Relaxed structures: Zn7S4Te3

In Zn7S4Te3, one Zn atom in 21 (site 7 of 7) was replaced by Cd or In. All runs used one cell of 42 atoms, in which the atoms and the lattice relaxed.

Zn7S4Te3 (R3m), relaxed in r2SCAN+SOC:
{"group": "R3m", "cell": {"a": 4.038, "c": 69.205}, "sites": [["S", "3a", 0, 0, 0.2478], ["S", "3a", 0, 0, 0.5376], ["S", "3a", 0, 0, 0.8275], ["S", "3a", 0, 0, 0.9579], ["Te", "3a", 0, 0, 0.113], ["Te", "3a", 0, 0, 0.3932], ["Te", "3a", 0, 0, 0.6735], ["Zn", "3a", 0, 0, 0.1511], ["Zn", "3a", 0, 0, 0.2815], ["Zn", "3a", 0, 0, 0.431], ["Zn", "3a", 0, 0, 0.5714], ["Zn", "3a", 0, 0, 0.7112], ["Zn", "3a", 0, 0, 0.8613], ["Zn", "3a", 0, 0, 0.9914]]}

Zn7S4Te3 (R3m), relaxed in HISS:
{"group": "R3m", "cell": {"a": 4.035, "c": 69.207}, "sites": [["S", "3a", 0, 0, 0.2479], ["S", "3a", 0, 0, 0.5377], ["S", "3a", 0, 0, 0.8275], ["S", "3a", 0, 0, 0.958], ["Te", "3a", 0, 0, 0.113], ["Te", "3a", 0, 0, 0.3933], ["Te", "3a", 0, 0, 0.6736], ["Zn", "3a", 0, 0, 0.1511], ["Zn", "3a", 0, 0, 0.2816], ["Zn", "3a", 0, 0, 0.431], ["Zn", "3a", 0, 0, 0.5714], ["Zn", "3a", 0, 0, 0.7113], ["Zn", "3a", 0, 0, 0.8613], ["Zn", "3a", 0, 0, 0.9916]]}

Zn7S4Te3 (R3m), relaxed in HSE06:
{"group": "R3m", "cell": {"a": 4.06, "c": 69.641}, "sites": [["S", "3a", 0, 0, 0.2479], ["S", "3a", 0, 0, 0.5377], ["S", "3a", 0, 0, 0.8275], ["S", "3a", 0, 0, 0.958], ["Te", "3a", 0, 0, 0.113], ["Te", "3a", 0, 0, 0.3933], ["Te", "3a", 0, 0, 0.6736], ["Zn", "3a", 0, 0, 0.1511], ["Zn", "3a", 0, 0, 0.2816], ["Zn", "3a", 0, 0, 0.431], ["Zn", "3a", 0, 0, 0.5714], ["Zn", "3a", 0, 0, 0.7113], ["Zn", "3a", 0, 0, 0.8612], ["Zn", "3a", 0, 0, 0.9916]]}

Cd substituting for Zn (site 7 of 7) in Zn7S4Te3 (R3m), 1 in 21, relaxed in r2SCAN:
42
Lattice="-6.0741 3.5069 -0.0001 -6.074 -3.5068 -0.0001 2.0251 1.1692 23.1936" pbc="T T T"
Te -4.049 -2.338 0.238
Te -6.074 1.169 0.499
Te -2.025 1.169 0.499
Cd -4.049 -2.338 2.969
Zn -6.074 1.169 3.137
Zn -2.024 1.169 3.137
Te -6.141 -1.13 4.248
Te -1.957 -1.13 4.248
Te -4.049 2.26 4.248
Zn -6.08 -1.165 6.856
Zn -2.018 -1.165 6.856
Zn -4.049 2.331 6.856
Te -8.104 0.003 7.908
Te -4.049 -0.006 7.908
Te 0.005 0.003 7.908
Zn -8.1 0.001 10.545
Zn -4.049 -0.002 10.546
Zn 0.002 0.001 10.546
S -4.05 -2.338 11.219
S -6.073 1.169 11.214
S -2.025 1.17 11.214
Zn -4.05 -2.338 13.555
Zn -6.073 1.169 13.552
Zn -2.025 1.17 13.552
S -6.074 -1.169 14.221
S -2.024 -1.169 14.216
S -4.049 2.338 14.221
Zn -6.074 -1.169 16.558
Zn -2.024 -1.169 16.55
Zn -4.049 2.338 16.558
S -8.099 0.005 17.223
S -4.045 -0.002 17.223
S -0.004 -0.002 17.223
Zn -8.099 0.006 19.559
Zn -4.044 -0.003 19.559
Zn -0.005 -0.003 19.56
S -4.067 -2.348 20.227
S -6.056 1.159 20.226
S -2.024 1.189 20.227
Zn -4.103 -2.369 22.548
Zn -6.019 1.138 22.548
Zn -2.024 1.232 22.548

Cd substituting for Zn (site 7 of 7) in Zn7S4Te3 (R3m), 1 in 21, relaxed in PBEsol (doubtful: it relaxed to a cell whose proportions differ from the given one's by over 8%):
42
Lattice="-6.026 3.4789 -0.0001 -6.0262 -3.4792 -0.0002 2.0093 1.1601 23.0562" pbc="T T T"
Te -4.018 -2.32 0.249
Te -6.026 1.159 0.497
Te -2.009 1.159 0.497
Cd -4.017 -2.319 2.957
Zn -6.025 1.16 3.106
Zn -2.008 1.16 3.106
Te -6.094 -1.12 4.226
Te -1.941 -1.12 4.226
Te -4.017 2.241 4.226
Zn -6.032 -1.156 6.814
Zn -2.002 -1.156 6.813
Zn -4.017 2.313 6.814
Te -8.039 0.003 7.867
Te -4.017 -0.006 7.868
Te 0.006 0.003 7.868
Zn -8.036 0.002 10.49
Zn -4.017 -0.002 10.49
Zn 0.002 0.001 10.491
S -6.025 1.16 11.147
S -2.008 1.16 11.147
S -4.017 -2.319 11.152
Zn -4.018 -2.32 13.478
Zn -6.025 1.159 13.474
Zn -2.008 1.161 13.474
S -6.026 -1.159 14.135
S -2.008 -1.159 14.129
S -4.017 2.319 14.136
Zn -6.026 -1.159 16.461
Zn -2.008 -1.159 16.453
Zn -4.017 2.319 16.461
S -8.035 0.004 17.118
S -4.013 -0.002 17.118
S -0.003 -0.002 17.118
Zn -8.035 0.006 19.443
Zn -4.012 -0.003 19.443
Zn -0.006 -0.003 19.443
S -4.033 -2.329 20.103
S -6.01 1.15 20.103
S -2.009 1.178 20.103
Zn -4.07 -2.35 22.408
Zn -5.973 1.129 22.408
Zn -2.008 1.221 22.408

Cd substituting for Zn (site 7 of 7) in Zn7S4Te3 (R3m), 1 in 21, relaxed in r2SCAN+SOC:
42
Lattice="-6.073 3.5063 -0.0001 -6.073 -3.5062 -0.0001 2.0247 1.169 23.2004" pbc="T T T"
Te -4.049 -2.337 0.238
Te -6.073 1.169 0.499
Te -2.024 1.169 0.499
Cd -4.049 -2.337 2.968
Zn -6.073 1.169 3.137
Zn -2.024 1.169 3.137
Te -6.14 -1.13 4.25
Te -1.957 -1.13 4.25
Te -4.049 2.26 4.25
Zn -6.079 -1.165 6.859
Zn -2.018 -1.165 6.859
Zn -4.049 2.33 6.859
Te -8.102 0.003 7.912
Te -4.048 -0.006 7.912
Te 0.005 0.003 7.912
Zn -8.099 0.001 10.551
Zn -4.048 -0.002 10.551
Zn 0.002 0.001 10.551
S -4.049 -2.338 11.224
S -6.072 1.169 11.219
S -2.024 1.169 11.219
Zn -4.049 -2.338 13.56
Zn -6.072 1.169 13.556
Zn -2.024 1.17 13.556
S -6.073 -1.168 14.226
S -2.024 -1.168 14.22
S -4.048 2.337 14.226
Zn -6.073 -1.168 16.563
Zn -2.024 -1.168 16.555
Zn -4.048 2.337 16.563
S -8.097 0.005 17.228
S -4.044 -0.002 17.228
S -0.003 -0.002 17.228
Zn -8.097 0.006 19.564
Zn -4.043 -0.003 19.564
Zn -0.005 -0.003 19.564
S -4.066 -2.347 20.232
S -6.055 1.159 20.231
S -2.024 1.189 20.232
Zn -4.103 -2.369 22.553
Zn -6.018 1.138 22.553
Zn -2.024 1.232 22.553

Cd substituting for Zn (site 7 of 7) in Zn7S4Te3 (R3m), 1 in 21, relaxed in HISS:
42
Lattice="-6.0688 3.5038 0 -6.0688 -3.5038 0 2.0231 1.168 23.1878" pbc="T T T"
Te -4.046 -2.336 0.272
Te -6.069 1.168 0.494
Te -2.023 1.168 0.494
Cd -4.046 -2.336 2.999
Zn -6.069 1.168 3.128
Zn -2.023 1.168 3.128
Te -6.14 -1.127 4.241
Te -1.952 -1.127 4.241
Te -4.046 2.254 4.241
Zn -6.076 -1.164 6.85
Zn -2.016 -1.164 6.85
Zn -4.046 2.328 6.85
Te -8.097 0.003 7.899
Te -4.046 -0.007 7.899
Te 0.006 0.003 7.899
Zn -8.094 0.001 10.536
Zn -4.046 -0.002 10.536
Zn 0.002 0.001 10.536
S -4.046 -2.336 11.212
S -6.068 1.168 11.207
S -2.023 1.168 11.207
Zn -4.046 -2.336 13.546
Zn -6.068 1.168 13.543
Zn -2.023 1.169 13.543
S -6.069 -1.168 14.218
S -2.022 -1.168 14.213
S -4.046 2.335 14.218
Zn -2.023 -1.168 16.546
Zn -6.069 -1.168 16.552
Zn -4.046 2.336 16.552
S -8.092 0.004 17.223
S -4.043 -0.002 17.223
S -0.003 -0.002 17.223
Zn -8.092 0.004 19.558
Zn -4.042 -0.002 19.558
Zn -0.004 -0.002 19.558
S -4.061 -2.344 20.23
S -6.054 1.159 20.23
S -2.023 1.185 20.23
Zn -4.091 -2.362 22.551
Zn -6.023 1.142 22.551
Zn -2.023 1.22 22.551

Cd substituting for Zn (site 7 of 7) in Zn7S4Te3 (R3m), 1 in 21, relaxed in HSE06:
42
Lattice="-6.1061 3.5254 0 -6.1062 -3.5254 0 2.0355 1.1752 23.3327" pbc="T T T"
Te -4.071 -2.35 0.274
Te -6.106 1.175 0.5
Te -2.035 1.175 0.5
Cd -4.071 -2.35 3.015
Zn -6.106 1.175 3.15
Zn -2.035 1.175 3.15
Te -6.176 -1.135 4.268
Te -1.965 -1.135 4.268
Te -4.071 2.269 4.268
Zn -6.113 -1.171 6.893
Zn -2.028 -1.171 6.892
Zn -4.071 2.342 6.893
Te -8.147 0.003 7.949
Te -4.071 -0.007 7.949
Te 0.006 0.003 7.949
Zn -8.143 0.001 10.6
Zn -4.071 -0.002 10.6
Zn 0.002 0.001 10.6
S -4.071 -2.35 11.28
S -6.106 1.175 11.276
S -2.035 1.176 11.276
Zn -4.071 -2.35 13.63
Zn -6.106 1.175 13.626
Zn -2.035 1.176 13.626
S -6.106 -1.175 14.306
S -2.035 -1.175 14.301
S -4.071 2.35 14.306
Zn -2.035 -1.175 16.649
Zn -6.106 -1.175 16.655
Zn -4.071 2.35 16.655
S -8.142 0.004 17.33
S -4.067 -0.002 17.33
S -0.003 -0.002 17.33
Zn -8.141 0.004 19.68
Zn -4.067 -0.002 19.68
Zn -0.003 -0.002 19.68
S -4.085 -2.359 20.357
S -6.091 1.167 20.356
S -2.035 1.192 20.356
Zn -4.117 -2.377 22.693
Zn -6.059 1.148 22.693
Zn -2.035 1.229 22.693

In substituting for Zn (site 7 of 7) in Zn7S4Te3 (R3m), 1 in 21, relaxed in r2SCAN:
42
Lattice="-6.0507 3.4887 -0.059 -6.0548 -3.4957 -0.1181 2.3578 1.3613 23.3763" pbc="T T T"
Te -4.376 -2.527 0.051
Te -6.335 1.018 0.472
Te -2.282 0.989 0.531
In -3.525 -2.035 2.734
Zn -5.813 1.343 3.075
Zn -1.74 1.279 3.134
Te -5.785 -1.011 4.114
Te -3.764 2.48 4.173
Te -1.609 -0.929 4.46
Zn -5.754 -1.008 6.748
Zn -3.745 2.505 6.808
Zn -1.697 -0.98 7.068
Te -7.788 0.114 7.851
Te -3.791 0.183 7.91
Te 0.337 0.195 8.02
Zn -7.816 0.127 10.508
Zn -3.794 0.152 10.567
Zn 0.274 0.158 10.658
S -3.778 -2.181 11.228
S -5.816 1.303 11.221
S -1.775 1.296 11.28
Zn -3.821 -2.206 13.568
Zn -5.843 1.28 13.564
Zn -1.809 1.284 13.623
S -5.853 -1.053 14.215
S -1.817 -1.049 14.271
S -3.835 2.442 14.274
Zn -5.888 -1.072 16.556
Zn -1.854 -1.071 16.605
Zn -3.868 2.421 16.615
S -7.913 0.09 17.207
S -3.874 0.087 17.266
S 0.145 0.084 17.318
Zn -7.94 0.072 19.546
Zn -3.903 0.072 19.605
Zn 0.104 0.06 19.652
S -3.955 -2.284 20.222
S -5.909 1.213 20.273
S -1.9 1.26 20.332
Zn 1.958 1.131 22.638
Zn -5.928 1.151 22.599
Zn -1.963 1.275 22.658

In substituting for Zn (site 7 of 7) in Zn7S4Te3 (R3m), 1 in 21, relaxed in PBEsol (doubtful: it relaxed to a cell whose proportions differ from the given one's by over 8%):
42
Lattice="-5.9892 3.4651 -0.0823 -5.9829 -3.4542 -0.1645 2.4668 1.4242 23.201" pbc="T T T"
Te -4.465 -2.578 0.111
Te -6.389 0.954 0.503
Te -2.375 0.909 0.585
In -3.227 -1.863 2.573
Zn -7.525 -2.084 2.926
Zn -5.573 1.444 3.008
Te -9.533 -0.847 3.915
Te -5.506 -0.913 3.997
Te -1.414 -0.817 4.425
Zn -5.577 -0.931 6.601
Zn -3.601 2.556 6.683
Zn -1.59 -0.918 7.007
Te -7.597 0.162 7.727
Te -3.665 0.259 7.81
Te 0.44 0.254 7.936
Zn -7.64 0.186 10.363
Zn -3.666 0.21 10.446
Zn 0.359 0.207 10.555
S -3.645 -2.105 11.091
S -5.669 1.351 11.089
S -1.671 1.334 11.172
Zn -3.702 -2.137 13.419
Zn -5.707 1.32 13.419
Zn -1.717 1.317 13.501
S -5.715 -0.994 14.058
S -1.724 -0.996 14.139
S -3.724 2.467 14.141
Zn -5.761 -1.019 16.386
Zn -1.773 -1.024 16.46
Zn -3.769 2.439 16.468
S -7.769 0.133 17.028
S -3.775 0.125 17.111
S 0.202 0.116 17.185
Zn -7.806 0.11 19.354
Zn -3.815 0.104 19.436
Zn 0.145 0.084 19.507
S -5.807 1.236 20.094
S 2.122 1.225 20.203
S -1.839 1.272 20.176
Zn -5.868 1.162 22.402
Zn 1.935 1.117 22.477
Zn -1.934 1.256 22.484

In substituting for Zn (site 7 of 7) in Zn7S4Te3 (R3m), 1 in 21, relaxed in r2SCAN+SOC:
42
Lattice="-6.0499 3.4885 -0.0594 -6.0537 -3.4951 -0.1188 2.3594 1.3622 23.384" pbc="T T T"
Te -4.378 -2.527 0.05
Te -6.336 1.018 0.472
Te -2.283 0.988 0.531
In -3.521 -2.033 2.733
Zn -5.81 1.344 3.075
Zn -1.737 1.28 3.134
Te -5.781 -1.009 4.115
Te -3.761 2.482 4.175
Te -1.607 -0.928 4.462
Zn -5.752 -1.007 6.751
Zn -3.744 2.506 6.811
Zn -1.696 -0.979 7.069
Te -7.785 0.116 7.854
Te -3.789 0.183 7.913
Te 0.337 0.195 8.024
Zn -7.813 0.128 10.512
Zn -3.792 0.153 10.571
Zn 0.274 0.158 10.663
S -3.776 -2.18 11.232
S -5.813 1.304 11.226
S -1.774 1.297 11.285
Zn -3.819 -2.205 13.572
Zn -5.841 1.28 13.569
Zn -1.808 1.285 13.628
S -5.851 -1.052 14.219
S -1.815 -1.048 14.275
S -3.833 2.443 14.279
Zn -5.886 -1.071 16.56
Zn -1.853 -1.07 16.61
Zn -3.866 2.422 16.619
S -7.91 0.091 17.212
S -3.872 0.088 17.271
S 0.147 0.085 17.323
Zn -7.937 0.073 19.55
Zn -3.902 0.073 19.609
Zn 0.105 0.061 19.657
S -3.954 -2.283 20.226
S -5.907 1.214 20.278
S -1.898 1.261 20.338
Zn 1.958 1.131 22.643
Zn -5.926 1.152 22.604
Zn -1.962 1.275 22.664

In substituting for Zn (site 7 of 7) in Zn7S4Te3 (R3m), 1 in 21, relaxed in HSE06:
42
Lattice="-6.0782 3.5047 -0.0623 -6.0821 -3.5115 -0.1245 2.385 1.377 23.5211" pbc="T T T"
Te -4.411 -2.547 0.077
Te -6.373 1.022 0.478
Te -2.298 0.986 0.54
In -3.515 -2.029 2.749
Zn -5.83 1.352 3.094
Zn -1.741 1.291 3.156
Te -5.79 -1.017 4.125
Te -3.772 2.51 4.188
Te -1.603 -0.925 4.488
Zn -5.769 -1.007 6.774
Zn -3.753 2.523 6.836
Zn -1.691 -0.976 7.108
Te -7.813 0.119 7.885
Te -3.799 0.191 7.948
Te 0.352 0.203 8.065
Zn -7.839 0.134 10.551
Zn -3.8 0.16 10.614
Zn 0.288 0.166 10.71
S -3.783 -2.184 11.287
S -5.831 1.316 11.28
S -1.772 1.309 11.343
Zn -3.827 -2.21 13.639
Zn -5.859 1.291 13.635
Zn -1.807 1.296 13.697
S -5.87 -1.052 14.297
S -1.815 -1.048 14.357
S -3.842 2.459 14.359
Zn -5.905 -1.071 16.651
Zn -1.854 -1.07 16.704
Zn -3.876 2.437 16.713
S -7.94 0.095 17.312
S -3.884 0.093 17.375
S 0.154 0.089 17.426
Zn -7.969 0.074 19.666
Zn -3.916 0.078 19.729
Zn 0.11 0.064 19.776
S -3.967 -2.291 20.344
S -5.932 1.224 20.405
S -1.902 1.267 20.467
Zn 1.979 1.143 22.782
Zn -5.955 1.165 22.75
Zn -1.964 1.277 22.812
